Monoclinic NaCu3Ru2S6 from first principles

The starting structure is that of LiAg3Ru2O6 (C2/m), with O replaced by S and Li replaced by Na and Ag replaced by Cu.

We optimised the atoms and lattice with plane-wave PBE in VASP, keeping the symmetry. For comparison we relaxed it with the machine-learned potential PET-OMat-S.

Computing times, on virtual CPUs of a shared server
Method | k-points | One run
PBE (VASP) | 7×7×5 | 5.7 min on 4 CPUs
PET-OMat-S | n/a | under 1 s on 1 CPU
One run is the wall time to compute the 12-atom cell from scratch, at fixed geometry with those k-points, plus any analysis of its bands, orbitals and charges, which differs between methods.

A machine-learned potential finds that this structure, once disturbed, distorts and gains at least 7 meV per atom. The density of states is a broadened average over interpolated bands, and can be 20% or more from the value at the Fermi level itself. The formation energy's elemental references include the S8 molecule. The k-mesh alone can make changes of about 3% in the density of states, so its trend here is hardly resolved.

Formation energy (eV/atom): PBE gives −0.282, PET-OMat-S gives −0.271
Volume per atom (Å³): PBE gives 20.04, PET-OMat-S gives 19.89
Density of states within 0.4 eV of E_F (states/eV per atom): PBE gives 0.52

It has no band gap in PBE, and the states at the Fermi level are mainly Ru d and S p.

At 0 K, PET-OMat-S finds it unstable, with imaginary vibration at the zone centre (down to 31i cm⁻¹).

The crystal is monoclinic (C2/m). Its primitive cell in POSCAR format:
NaCu3Ru2S6
1.0
3.1854 -5.5096 0
3.1854 5.5096 0
-2.4467 0 6.8526
Na S Cu Ru
1 6 3 2
Direct
0 0 0
0.4615 0.4615 0.1933
0.5385 0.5385 0.8067
0.0753 0.6742 0.1918
0.3258 0.9247 0.8082
0.9247 0.3258 0.8082
0.6742 0.0753 0.1918
0.234 0.766 0.5
0.766 0.234 0.5
0.5 0.5 0.5
0.667 0.333 0
0.333 0.667 0